Crystal record: BaSbPO2 (P4/mmm)

BaSbPO2 was modelled from BaTaNO2 (P4/mmm) by replacing N by P, then replacing Ta by Sb.

Structure relaxed by r2SCAN in the program VASP. Relaxed separately: the machine-learned potential MACE-MPA-0.

Computing times, on virtual CPUs of a shared Intel Xeon server
Method | k-points | One run
r2SCAN (VASP) | 9×9×8 | not given
r2SCAN (GPAW) | 9×9×8 | 2 min on 6 CPUs
MS2 (GPAW) | 9×9×8 | 5.4 min on 2 CPUs
MACE-MPA-0 | n/a | under 1 s on 1 CPU
One run is the wall time to compute the 5-atom cell from scratch, at fixed geometry with those k-points, plus any analysis of its bands, orbitals and charges, which differs between methods.

A machine-learned potential finds that this structure, once disturbed, distorts and gains at least 375 meV per atom. The formation energy's elemental references include orthorhombic P. The density of states is a broadened average over interpolated bands, and can be 20% or more from the value at the Fermi level itself.

Formation energy (eV/atom): r2SCAN gives −1.210, MACE-MPA-0 gives −1.242
Volume per atom (Å³): r2SCAN gives 18.29, MACE-MPA-0 gives 19.66
Bulk modulus (GPa): r2SCAN gives 93, MACE-MPA-0 gives 69
Density of states at E_F (states/eV per atom): r2SCAN gives 0.45
Shear modulus (GPa): r2SCAN gives 59, MACE-MPA-0 gives 35
Debye temperature from elasticity (K): r2SCAN gives 397, MACE-MPA-0 gives 313

It has no band gap in r2SCAN, and the states at the Fermi level are mainly P p and O p.

At 0 K, MACE-MPA-0 finds it unstable, with imaginary vibration at the zone centre (down to 76i cm⁻¹).

The crystal is tetragonal (P4/mmm). Its primitive cell in extended XYZ format, in Å:
5
Lattice="4.2831 0 0 0 4.2831 0 0 0 4.9836" pbc="T T T"
P 2.142 2.142 0
O 2.142 0 2.492
O 0 2.142 2.492
Ba 0 0 0
Sb 2.142 2.142 2.492